Relaxed structures: NbTaP2

A uniaxial stress strained NbTaP2 along [1-100]. Positive strain is tensile. The atoms and the rest of the lattice relaxed, so that the only stress is the imposed one.

NbTaP2 (P-6m2), -1% uniaxial strain along [1-100], relaxed in PBE:
{"group": "Amm2", "cell": {"a": 6.695, "b": 3.334, "c": 5.702}, "sites": [["Nb", "2b", 0.5, 0, 0.9993], ["P", "4c", 0.25, 0, 0.334], ["Ta", "2a", 0, 0, 0.9993]]}

NbTaP2 (P-6m2), -2% uniaxial strain along [1-100], relaxed in PBE:
{"group": "Amm2", "cell": {"a": 6.713, "b": 3.342, "c": 5.644}, "sites": [["Nb", "2b", 0.5, 0, 0.9986], ["P", "4c", 0.2501, 0, 0.3347], ["Ta", "2a", 0, 0, 0.9986]]}

NbTaP2 (P-6m2), -3% uniaxial strain along [1-100], relaxed in PBE:
{"group": "Amm2", "cell": {"a": 6.731, "b": 3.352, "c": 5.587}, "sites": [["Nb", "2b", 0.5, 0, 0.9979], ["P", "4c", 0.2501, 0, 0.3354], ["Ta", "2a", 0, 0, 0.9979]]}

NbTaP2 (P-6m2), -3% uniaxial strain along [1-100], other dimensions held, relaxed in PBE:
{"group": "Amm2", "cell": {"a": 6.677, "b": 3.325, "c": 5.587}, "sites": [["Nb", "2b", 0.5, 0, 0.9983], ["P", "4c", 0.2502, 0, 0.3351], ["Ta", "2a", 0, 0, 0.9982]]}
